Relaxed structures: ZrTiPt2Si4

Biaxial strain was applied to ZrTiPt2Si4 in the (010) plane. Positive strain is tensile. Indices refer to the conventional cell of the ordered crystal (Pm). The atoms and the rest of the lattice relaxed, so that the only stress is the imposed one.

ZrTiPt2Si4 (Pm), -1.5% biaxial strain in the (010) plane, relaxed in PBE (Quantum ESPRESSO):
{"group": "Pm", "cell": {"a": 5.177, "b": 4.12, "c": 5.661, "beta": 90.23}, "sites": [["Pt", "1a", 0.3596, 0, 0.3512], ["Pt", "1b", 0.8674, 0.5, 0.1438], ["Si", "1a", 0.6394, 0, 0.981], ["Si", "1a", 0.869, 0, 0.4057], ["Si", "1b", 0.1394, 0.5, 0.5317], ["Si", "1b", 0.3532, 0.5, 0.088], ["Ti", "1a", 0.1362, 0, 0.8401], ["Zr", "1b", 0.6358, 0.5, 0.6586]]}

ZrTiPt2Si4 (Pm), -0.75% biaxial strain in the (010) plane, relaxed in PBE (Quantum ESPRESSO):
{"group": "Pm", "cell": {"a": 5.217, "b": 4.087, "c": 5.704, "beta": 90.23}, "sites": [["Pt", "1a", 0.3588, 0, 0.3508], ["Pt", "1b", 0.8678, 0.5, 0.144], ["Si", "1a", 0.6399, 0, 0.9822], ["Si", "1a", 0.8682, 0, 0.4059], ["Si", "1b", 0.1404, 0.5, 0.5315], ["Si", "1b", 0.3517, 0.5, 0.0868], ["Ti", "1a", 0.1366, 0, 0.8392], ["Zr", "1b", 0.6365, 0.5, 0.6595]]}

ZrTiPt2Si4 (Pm), +0.75% biaxial strain in the (010) plane, relaxed in PBE (Quantum ESPRESSO):
{"group": "Pm", "cell": {"a": 5.296, "b": 4.02, "c": 5.79, "beta": 90.23}, "sites": [["Pt", "1a", 0.3588, 0, 0.3499], ["Pt", "1b", 0.8707, 0.5, 0.1447], ["Si", "1a", 0.6407, 0, 0.9855], ["Si", "1a", 0.8662, 0, 0.4072], ["Si", "1b", 0.1419, 0.5, 0.5304], ["Si", "1b", 0.3481, 0.5, 0.0841], ["Ti", "1a", 0.1365, 0, 0.8358], ["Zr", "1b", 0.6371, 0.5, 0.6624]]}

ZrTiPt2Si4 (Pm), +1.5% biaxial strain in the (010) plane, relaxed in PBE (Quantum ESPRESSO):
{"group": "Pm", "cell": {"a": 5.335, "b": 3.987, "c": 5.834, "beta": 90.23}, "sites": [["Pt", "1a", 0.3595, 0, 0.3495], ["Pt", "1b", 0.873, 0.5, 0.145], ["Si", "1a", 0.641, 0, 0.9873], ["Si", "1a", 0.8649, 0, 0.4081], ["Si", "1b", 0.1427, 0.5, 0.5296], ["Si", "1b", 0.346, 0.5, 0.0827], ["Ti", "1a", 0.136, 0, 0.8336], ["Zr", "1b", 0.637, 0.5, 0.6641]]}

ZrTiPt2Si4 (Pm), +1.5% biaxial strain in the (010) plane, other dimensions held, relaxed in PBE (Quantum ESPRESSO):
{"group": "Pm", "cell": {"a": 5.335, "b": 4.053, "c": 5.834, "beta": 90.23}, "sites": [["Pt", "1a", 0.3574, 0, 0.3493], ["Pt", "1b", 0.8693, 0.5, 0.1452], ["Si", "1a", 0.6416, 0, 0.9863], ["Si", "1a", 0.866, 0, 0.4059], ["Si", "1b", 0.143, 0.5, 0.5296], ["Si", "1b", 0.3469, 0.5, 0.0853], ["Ti", "1a", 0.1377, 0, 0.8359], ["Zr", "1b", 0.6381, 0.5, 0.6624]]}
